Relaxed structures: Ca2TiRh4As3

In Ca2TiRh4As3, one As atom in 9 (4-fold site) was replaced by P, Sb or Pb. All runs used one cell of 30 atoms, in which the atoms and the lattice relaxed.

Ca2TiRh4As3 (P-4m2), relaxed in r2SCAN+rVV10:
{"group": "P-4m2", "cell": {"a": 4.033, "c": 10.753}, "sites": [["As", "1b", 0.5, 0.5, 0], ["As", "2g", 0, 0.5, 0.6346], ["Ca", "2g", 0, 0.5, 0.2601], ["Rh", "1c", 0.5, 0.5, 0.5], ["Rh", "1d", 0, 0, 0.5], ["Rh", "2g", 0, 0.5, 0.8606], ["Ti", "1a", 0, 0, 0]]}

Ca2TiRh4As3 (P-4m2), relaxed in HSE06:
{"group": "P-4m2", "cell": {"a": 4.033, "c": 10.746}, "sites": [["As", "1b", 0.5, 0.5, 0], ["As", "2g", 0, 0.5, 0.6339], ["Ca", "2g", 0, 0.5, 0.2607], ["Rh", "1c", 0.5, 0.5, 0.5], ["Rh", "1d", 0, 0, 0.5], ["Rh", "2g", 0, 0.5, 0.8609], ["Ti", "1a", 0, 0, 0]]}

Ca2TiRh4As3 (P-4m2), relaxed in HSEsol:
{"group": "P-4m2", "cell": {"a": 3.999, "c": 10.662}, "sites": [["As", "1b", 0.5, 0.5, 0], ["As", "2g", 0, 0.5, 0.6341], ["Ca", "2g", 0, 0.5, 0.2605], ["Rh", "1c", 0.5, 0.5, 0.5], ["Rh", "1d", 0, 0, 0.5], ["Rh", "2g", 0, 0.5, 0.8608], ["Ti", "1a", 0, 0, 0]]}

P substituting for As (4-fold site) in Ca2TiRh4As3 (P-4m2), 1 in 9, relaxed in r2SCAN:
{"group": "C222", "cell": {"a": 5.715, "b": 17.142, "c": 10.743}, "sites": [["As", "4g", 0, 0.1657, 0], ["As", "4k", 0.25, 0.25, 0.6351], ["As", "8l", 0.2494, 0.4167, 0.3646], ["Ca", "4k", 0.25, 0.25, 0.2589], ["Ca", "8l", 0.2478, 0.0836, 0.7403], ["P", "2b", 0, 0.5, 0], ["Rh", "2c", 0, 0.5, 0.5], ["Rh", "2d", 0, 0, 0.5], ["Rh", "4h", 0, 0.1666, 0.5], ["Rh", "4h", 0, 0.3334, 0.5], ["Rh", "4k", 0.25, 0.25, 0.862], ["Rh", "8l", 0.2406, 0.4199, 0.136], ["Ti", "2a", 0, 0, 0], ["Ti", "4g", 0, 0.3349, 0]]}

P substituting for As (4-fold site) in Ca2TiRh4As3 (P-4m2), 1 in 9, relaxed in PBEsol:
{"group": "C222", "cell": {"a": 5.674, "b": 17.021, "c": 10.69}, "sites": [["As", "4g", 0, 0.1656, 0], ["As", "4k", 0.25, 0.25, 0.6351], ["As", "8l", 0.2493, 0.4167, 0.3646], ["Ca", "4k", 0.25, 0.25, 0.2585], ["Ca", "8l", 0.2477, 0.0837, 0.7407], ["P", "2b", 0, 0.5, 0], ["Rh", "2c", 0, 0.5, 0.5], ["Rh", "2d", 0, 0, 0.5], ["Rh", "4h", 0, 0.1666, 0.5], ["Rh", "4h", 0, 0.3334, 0.5], ["Rh", "4k", 0.25, 0.25, 0.8619], ["Rh", "8l", 0.2402, 0.42, 0.1361], ["Ti", "2a", 0, 0, 0], ["Ti", "4g", 0, 0.3348, 0]]}

P substituting for As (4-fold site) in Ca2TiRh4As3 (P-4m2), 1 in 9, relaxed in r2SCAN+rVV10:
{"group": "C222", "cell": {"a": 5.692, "b": 17.074, "c": 10.718}, "sites": [["As", "4g", 0, 0.1657, 0], ["As", "4k", 0.25, 0.25, 0.6352], ["As", "8l", 0.2494, 0.4167, 0.3645], ["Ca", "4k", 0.25, 0.25, 0.2587], ["Ca", "8l", 0.2479, 0.0836, 0.7405], ["P", "2b", 0, 0.5, 0], ["Rh", "2c", 0, 0.5, 0.5], ["Rh", "2d", 0, 0, 0.5], ["Rh", "4h", 0, 0.1666, 0.5], ["Rh", "4h", 0, 0.3334, 0.5], ["Rh", "4k", 0.25, 0.25, 0.8616], ["Rh", "8l", 0.2408, 0.4198, 0.1365], ["Ti", "2a", 0, 0, 0], ["Ti", "4g", 0, 0.3349, 0]]}

P substituting for As (4-fold site) in Ca2TiRh4As3 (P-4m2), 1 in 9, relaxed in HSE06:
{"group": "C222", "cell": {"a": 5.691, "b": 17.071, "c": 10.715}, "sites": [["As", "4g", 0, 0.1658, 0], ["As", "4k", 0.25, 0.25, 0.6345], ["As", "8l", 0.2494, 0.4167, 0.3652], ["Ca", "4k", 0.25, 0.25, 0.2593], ["Ca", "8l", 0.2479, 0.0836, 0.7399], ["P", "2b", 0, 0.5, 0], ["Rh", "2c", 0, 0.5, 0.5], ["Rh", "2d", 0, 0, 0.5], ["Rh", "4h", 0, 0.1666, 0.5], ["Rh", "4h", 0, 0.3334, 0.5], ["Rh", "4k", 0.25, 0.25, 0.8618], ["Rh", "8l", 0.2412, 0.4196, 0.1363], ["Ti", "2a", 0, 0, 0], ["Ti", "4g", 0, 0.3351, 0]]}

Sb substituting for As (4-fold site) in Ca2TiRh4As3 (P-4m2), 1 in 9, relaxed in r2SCAN:
{"group": "C222", "cell": {"a": 5.762, "b": 17.269, "c": 10.82}, "sites": [["As", "4g", 0, 0.1675, 0], ["As", "4k", 0.25, 0.25, 0.633], ["As", "8l", 0.2498, 0.0833, 0.3667], ["Ca", "4k", 0.25, 0.25, 0.2637], ["Ca", "8l", 0.2488, 0.4166, 0.7373], ["Rh", "2c", 0, 0.5, 0.5], ["Rh", "2d", 0, 0, 0.5], ["Rh", "4h", 0, 0.1666, 0.5], ["Rh", "4h", 0, 0.3333, 0.5], ["Rh", "4k", 0.25, 0.25, 0.8594], ["Rh", "8l", 0.2414, 0.0872, 0.1419], ["Sb", "2b", 0, 0.5, 0], ["Ti", "2a", 0, 0, 0], ["Ti", "4g", 0, 0.3292, 0]]}

Sb substituting for As (4-fold site) in Ca2TiRh4As3 (P-4m2), 1 in 9, relaxed in PBEsol:
{"group": "C222", "cell": {"a": 5.718, "b": 17.141, "c": 10.773}, "sites": [["As", "4g", 0, 0.1675, 0], ["As", "4k", 0.25, 0.25, 0.6332], ["As", "8l", 0.2497, 0.0833, 0.3668], ["Ca", "4k", 0.25, 0.25, 0.2632], ["Ca", "8l", 0.2486, 0.4166, 0.7377], ["Rh", "2c", 0, 0.5, 0.5], ["Rh", "2d", 0, 0, 0.5], ["Rh", "4h", 0, 0.1666, 0.5], ["Rh", "4h", 0, 0.3333, 0.5], ["Rh", "4k", 0.25, 0.25, 0.8593], ["Rh", "8l", 0.241, 0.0873, 0.1423], ["Sb", "2b", 0, 0.5, 0], ["Ti", "2a", 0, 0, 0], ["Ti", "4g", 0, 0.3294, 0]]}

Sb substituting for As (4-fold site) in Ca2TiRh4As3 (P-4m2), 1 in 9, relaxed in r2SCAN+rVV10:
{"group": "C222", "cell": {"a": 5.737, "b": 17.196, "c": 10.799}, "sites": [["As", "4g", 0, 0.1676, 0], ["As", "4k", 0.25, 0.25, 0.6332], ["As", "8l", 0.2498, 0.0833, 0.3666], ["Ca", "4k", 0.25, 0.25, 0.2635], ["Ca", "8l", 0.2488, 0.4166, 0.7375], ["Rh", "2c", 0, 0.5, 0.5], ["Rh", "2d", 0, 0, 0.5], ["Rh", "4h", 0, 0.1666, 0.5], ["Rh", "4h", 0, 0.3333, 0.5], ["Rh", "4k", 0.25, 0.25, 0.859], ["Rh", "8l", 0.2414, 0.0872, 0.1422], ["Sb", "2b", 0, 0.5, 0], ["Ti", "2a", 0, 0, 0], ["Ti", "4g", 0, 0.3293, 0]]}

Sb substituting for As (4-fold site) in Ca2TiRh4As3 (P-4m2), 1 in 9, relaxed in HSE06:
{"group": "C222", "cell": {"a": 5.736, "b": 17.192, "c": 10.796}, "sites": [["As", "4g", 0, 0.1674, 0], ["As", "4k", 0.25, 0.25, 0.6326], ["As", "8l", 0.2498, 0.0833, 0.3671], ["Ca", "4k", 0.25, 0.25, 0.2641], ["Ca", "8l", 0.2487, 0.4166, 0.737], ["Rh", "2c", 0, 0.5, 0.5], ["Rh", "2d", 0, 0, 0.5], ["Rh", "4h", 0, 0.1666, 0.5], ["Rh", "4h", 0, 0.3333, 0.5], ["Rh", "4k", 0.25, 0.25, 0.8594], ["Rh", "8l", 0.2417, 0.0871, 0.142], ["Sb", "2b", 0, 0.5, 0], ["Ti", "2a", 0, 0, 0], ["Ti", "4g", 0, 0.329, 0]]}

Pb substituting for As (4-fold site) in Ca2TiRh4As3 (P-4m2), 1 in 9, relaxed in r2SCAN:
{"group": "C222", "cell": {"a": 5.758, "b": 17.248, "c": 10.897}, "sites": [["As", "4g", 0, 0.168, 0], ["As", "4k", 0.25, 0.25, 0.6322], ["As", "8l", 0.2492, 0.0832, 0.3676], ["Ca", "4k", 0.25, 0.25, 0.2655], ["Ca", "8l", 0.2462, 0.4169, 0.7364], ["Pb", "2b", 0, 0.5, 0], ["Rh", "2c", 0, 0.5, 0.5], ["Rh", "2d", 0, 0, 0.5], ["Rh", "4h", 0, 0.1666, 0.5], ["Rh", "4h", 0, 0.3332, 0.5], ["Rh", "4k", 0.25, 0.25, 0.8589], ["Rh", "8l", 0.2316, 0.0901, 0.145], ["Ti", "2a", 0, 0, 0], ["Ti", "4g", 0, 0.3286, 0]]}

Pb substituting for As (4-fold site) in Ca2TiRh4As3 (P-4m2), 1 in 9, relaxed in PBEsol:
{"group": "C222", "cell": {"a": 5.714, "b": 17.116, "c": 10.85}, "sites": [["As", "4g", 0, 0.168, 0], ["As", "4k", 0.25, 0.25, 0.6325], ["As", "8l", 0.2492, 0.0832, 0.3677], ["Ca", "4k", 0.25, 0.25, 0.2649], ["Ca", "8l", 0.246, 0.417, 0.737], ["Pb", "2b", 0, 0.5, 0], ["Rh", "2c", 0, 0.5, 0.5], ["Rh", "2d", 0, 0, 0.5], ["Rh", "4h", 0, 0.1666, 0.5], ["Rh", "4h", 0, 0.3332, 0.5], ["Rh", "4k", 0.25, 0.25, 0.8586], ["Rh", "8l", 0.2311, 0.0902, 0.1454], ["Ti", "2a", 0, 0, 0], ["Ti", "4g", 0, 0.3288, 0]]}

Pb substituting for As (4-fold site) in Ca2TiRh4As3 (P-4m2), 1 in 9, relaxed in r2SCAN+rVV10:
{"group": "C222", "cell": {"a": 5.732, "b": 17.173, "c": 10.876}, "sites": [["As", "4g", 0, 0.168, 0], ["As", "4k", 0.25, 0.25, 0.6324], ["As", "8l", 0.2493, 0.0832, 0.3675], ["Ca", "4k", 0.25, 0.25, 0.2651], ["Ca", "8l", 0.2462, 0.4169, 0.7368], ["Pb", "2b", 0, 0.5, 0], ["Rh", "2c", 0, 0.5, 0.5], ["Rh", "2d", 0, 0, 0.5], ["Rh", "4h", 0, 0.1666, 0.5], ["Rh", "4h", 0, 0.3332, 0.5], ["Rh", "4k", 0.25, 0.25, 0.8583], ["Rh", "8l", 0.2317, 0.0901, 0.1454], ["Ti", "2a", 0, 0, 0], ["Ti", "4g", 0, 0.3287, 0]]}

Pb substituting for As (4-fold site) in Ca2TiRh4As3 (P-4m2), 1 in 9, relaxed in HSE06:
{"group": "C222", "cell": {"a": 5.733, "b": 17.166, "c": 10.879}, "sites": [["As", "4g", 0, 0.1678, 0], ["As", "4k", 0.25, 0.25, 0.6316], ["As", "8l", 0.2493, 0.0831, 0.368], ["Ca", "4k", 0.25, 0.25, 0.2661], ["Ca", "8l", 0.2459, 0.4169, 0.7358], ["Pb", "2b", 0, 0.5, 0], ["Rh", "2c", 0, 0.5, 0.5], ["Rh", "2d", 0, 0, 0.5], ["Rh", "4h", 0, 0.1666, 0.5], ["Rh", "4h", 0, 0.3331, 0.5], ["Rh", "4k", 0.25, 0.25, 0.8588], ["Rh", "8l", 0.2316, 0.09, 0.1452], ["Ti", "2a", 0, 0, 0], ["Ti", "4g", 0, 0.3281, 0]]}

Pb substituting for As (4-fold site) in Ca2TiRh4As3 (P-4m2), 1 in 9, relaxed in HSEsol:
{"group": "C222", "cell": {"a": 5.682, "b": 17.013, "c": 10.797}, "sites": [["As", "4g", 0, 0.1678, 0], ["As", "4k", 0.25, 0.25, 0.6319], ["As", "8l", 0.2493, 0.0832, 0.368], ["Ca", "4k", 0.25, 0.25, 0.2656], ["Ca", "8l", 0.246, 0.4169, 0.7361], ["Pb", "2b", 0, 0.5, 0], ["Rh", "2c", 0, 0.5, 0.5], ["Rh", "2d", 0, 0, 0.5], ["Rh", "4h", 0, 0.1667, 0.5], ["Rh", "4h", 0, 0.3331, 0.5], ["Rh", "4k", 0.25, 0.25, 0.8587], ["Rh", "8l", 0.2316, 0.09, 0.1456], ["Ti", "2a", 0, 0, 0], ["Ti", "4g", 0, 0.3284, 0]]}
